Relaxed structures: Hf8C3N4

In Hf8C3N4, one C atom in 6 (site 1 of 2) was replaced by B, Si or Ge. All runs used one cell of 30 atoms, in which the atoms and the lattice relaxed.

B substituting for C (site 1 of 2) in Hf8C3N4 (C2/m), 1 in 6, relaxed in r2SCAN:
{"group": "C2/m", "cell": {"a": 9.181, "b": 9.176, "c": 9.147, "beta": 90.16}, "sites": [["B", "2a", 0, 0, 0], ["C", "2d", 0, 0.5, 0.5], ["C", "4e", 0.25, 0.25, 0], ["C", "4f", 0.25, 0.25, 0.5], ["Hf", "4g", 0, 0.2493, 0], ["Hf", "4h", 0, 0.2512, 0.5], ["Hf", "4i", 0.0052, 0.5, 0.2517], ["Hf", "4i", 0.0063, 0, 0.7488], ["Hf", "4i", 0.2484, 0.5, 0.0046], ["Hf", "4i", 0.2493, 0.5, 0.4961], ["Hf", "8j", 0.2497, 0.2553, 0.2497], ["N", "2b", 0, 0.5, 0], ["N", "2c", 0, 0, 0.5], ["N", "4i", 0.2488, 0.5, 0.2512], ["N", "8j", 0.0002, 0.2514, 0.7485]]}

B substituting for C (site 1 of 2) in Hf8C3N4 (C2/m), 1 in 6, relaxed in PBEsol:
{"group": "C2/m", "cell": {"a": 9.125, "b": 9.119, "c": 9.095, "beta": 90.13}, "sites": [["B", "2a", 0, 0, 0], ["C", "2d", 0, 0.5, 0.5], ["C", "4e", 0.25, 0.25, 0], ["C", "4f", 0.25, 0.25, 0.5], ["Hf", "4g", 0, 0.2502, 0], ["Hf", "4h", 0, 0.2509, 0.5], ["Hf", "4i", 0.0057, 0.5, 0.2516], ["Hf", "4i", 0.0066, 0, 0.748], ["Hf", "4i", 0.2478, 0.5, 0.0049], ["Hf", "4i", 0.2494, 0.5, 0.4957], ["Hf", "8j", 0.2497, 0.2555, 0.2497], ["N", "2b", 0, 0.5, 0], ["N", "2c", 0, 0, 0.5], ["N", "4i", 0.249, 0.5, 0.2511], ["N", "8j", 0.0002, 0.2511, 0.7487]]}

B substituting for C (site 1 of 2) in Hf8C3N4 (C2/m), 1 in 6, relaxed in HSE06:
{"group": "C2/m", "cell": {"a": 9.18, "b": 9.175, "c": 9.146, "beta": 90.13}, "sites": [["B", "2a", 0, 0, 0], ["C", "2d", 0, 0.5, 0.5], ["C", "4e", 0.25, 0.25, 0], ["C", "4f", 0.25, 0.25, 0.5], ["Hf", "4g", 0, 0.2493, 0], ["Hf", "4h", 0, 0.251, 0.5], ["Hf", "4i", 0.006, 0.5, 0.2516], ["Hf", "4i", 0.007, 0, 0.7486], ["Hf", "4i", 0.2484, 0.5, 0.0051], ["Hf", "4i", 0.2492, 0.5, 0.4955], ["Hf", "8j", 0.2498, 0.2559, 0.2498], ["N", "2b", 0, 0.5, 0], ["N", "2c", 0, 0, 0.5], ["N", "4i", 0.2488, 0.5, 0.2512], ["N", "8j", 0.0002, 0.2515, 0.7485]]}

Si substituting for C (site 1 of 2) in Hf8C3N4 (C2/m), 1 in 6, relaxed in r2SCAN:
{"group": "C2/m", "cell": {"a": 9.263, "b": 9.255, "c": 9.233, "beta": 90.48}, "sites": [["C", "2d", 0, 0.5, 0.5], ["C", "4e", 0.25, 0.25, 0], ["C", "4f", 0.25, 0.25, 0.5], ["Hf", "4g", 0, 0.262, 0], ["Hf", "4h", 0, 0.2529, 0.5], ["Hf", "4i", 0.0051, 0.5, 0.2567], ["Hf", "4i", 0.0095, 0, 0.7348], ["Hf", "4i", 0.2384, 0.5, 0.0089], ["Hf", "4i", 0.2479, 0.5, 0.4963], ["Hf", "8j", 0.2488, 0.2548, 0.2511], ["N", "2b", 0, 0.5, 0], ["N", "2c", 0, 0, 0.5], ["N", "4i", 0.2466, 0.5, 0.2543], ["N", "8j", 0.001, 0.2525, 0.7469], ["Si", "2a", 0, 0, 0]]}

Si substituting for C (site 1 of 2) in Hf8C3N4 (C2/m), 1 in 6, relaxed in PBEsol:
{"group": "C2/m", "cell": {"a": 9.206, "b": 9.196, "c": 9.183, "beta": 90.47}, "sites": [["C", "2d", 0, 0.5, 0.5], ["C", "4e", 0.25, 0.25, 0], ["C", "4f", 0.25, 0.25, 0.5], ["Hf", "4g", 0, 0.2626, 0], ["Hf", "4h", 0, 0.2524, 0.5], ["Hf", "4i", 0.0056, 0.5, 0.2564], ["Hf", "4i", 0.01, 0, 0.7342], ["Hf", "4i", 0.2377, 0.5, 0.0091], ["Hf", "4i", 0.2479, 0.5, 0.496], ["Hf", "8j", 0.2487, 0.2552, 0.2509], ["N", "2b", 0, 0.5, 0], ["N", "2c", 0, 0, 0.5], ["N", "4i", 0.2469, 0.5, 0.2541], ["N", "8j", 0.0012, 0.2522, 0.7473], ["Si", "2a", 0, 0, 0]]}

Si substituting for C (site 1 of 2) in Hf8C3N4 (C2/m), 1 in 6, relaxed in HSE06:
{"group": "C2/m", "cell": {"a": 9.261, "b": 9.256, "c": 9.23, "beta": 90.43}, "sites": [["C", "2d", 0, 0.5, 0.5], ["C", "4e", 0.25, 0.25, 0], ["C", "4f", 0.25, 0.25, 0.5], ["Hf", "4g", 0, 0.2622, 0], ["Hf", "4h", 0, 0.253, 0.5], ["Hf", "4i", 0.0059, 0.5, 0.2566], ["Hf", "4i", 0.0103, 0, 0.7347], ["Hf", "4i", 0.2384, 0.5, 0.0093], ["Hf", "4i", 0.2479, 0.5, 0.4957], ["Hf", "8j", 0.2488, 0.2558, 0.2511], ["N", "2b", 0, 0.5, 0], ["N", "2c", 0, 0, 0.5], ["N", "4i", 0.2468, 0.5, 0.2543], ["N", "8j", 0.0011, 0.2524, 0.7469], ["Si", "2a", 0, 0, 0]]}

Ge substituting for C (site 1 of 2) in Hf8C3N4 (C2/m), 1 in 6, relaxed in r2SCAN:
{"group": "C2/m", "cell": {"a": 9.28, "b": 9.269, "c": 9.246, "beta": 90.51}, "sites": [["C", "2d", 0, 0.5, 0.5], ["C", "4e", 0.25, 0.25, 0], ["C", "4f", 0.25, 0.25, 0.5], ["Ge", "2a", 0, 0, 0], ["Hf", "4g", 0, 0.2642, 0], ["Hf", "4h", 0, 0.2534, 0.5], ["Hf", "4i", 0.0052, 0.5, 0.2575], ["Hf", "4i", 0.0099, 0, 0.7318], ["Hf", "4i", 0.2363, 0.5, 0.0094], ["Hf", "4i", 0.2476, 0.5, 0.4964], ["Hf", "8j", 0.2488, 0.255, 0.2512], ["N", "2b", 0, 0.5, 0], ["N", "2c", 0, 0, 0.5], ["N", "4i", 0.247, 0.5, 0.2542], ["N", "8j", 0.0011, 0.2518, 0.7474]]}

Ge substituting for C (site 1 of 2) in Hf8C3N4 (C2/m), 1 in 6, relaxed in PBEsol:
{"group": "C2/m", "cell": {"a": 9.222, "b": 9.21, "c": 9.195, "beta": 90.5}, "sites": [["C", "2d", 0, 0.5, 0.5], ["C", "4e", 0.25, 0.25, 0], ["C", "4f", 0.25, 0.25, 0.5], ["Ge", "2a", 0, 0, 0], ["Hf", "4g", 0, 0.2646, 0], ["Hf", "4h", 0, 0.2528, 0.5], ["Hf", "4i", 0.0056, 0.5, 0.2571], ["Hf", "4i", 0.0104, 0, 0.7317], ["Hf", "4i", 0.2359, 0.5, 0.0096], ["Hf", "4i", 0.2476, 0.5, 0.4961], ["Hf", "8j", 0.2487, 0.2554, 0.251], ["N", "2b", 0, 0.5, 0], ["N", "2c", 0, 0, 0.5], ["N", "4i", 0.2471, 0.5, 0.2541], ["N", "8j", 0.0013, 0.2516, 0.7476]]}

Ge substituting for C (site 1 of 2) in Hf8C3N4 (C2/m), 1 in 6, relaxed in HSE06:
{"group": "C2/m", "cell": {"a": 9.278, "b": 9.27, "c": 9.243, "beta": 90.48}, "sites": [["C", "2d", 0, 0.5, 0.5], ["C", "4e", 0.25, 0.25, 0], ["C", "4f", 0.25, 0.25, 0.5], ["Ge", "2a", 0, 0, 0], ["Hf", "4g", 0, 0.2642, 0], ["Hf", "4h", 0, 0.2535, 0.5], ["Hf", "4i", 0.0061, 0.5, 0.2574], ["Hf", "4i", 0.0107, 0, 0.7319], ["Hf", "4i", 0.2364, 0.5, 0.0098], ["Hf", "4i", 0.2476, 0.5, 0.4958], ["Hf", "8j", 0.2488, 0.2559, 0.2512], ["N", "2b", 0, 0.5, 0], ["N", "2c", 0, 0, 0.5], ["N", "4i", 0.2471, 0.5, 0.2542], ["N", "8j", 0.0012, 0.2518, 0.7473]]}
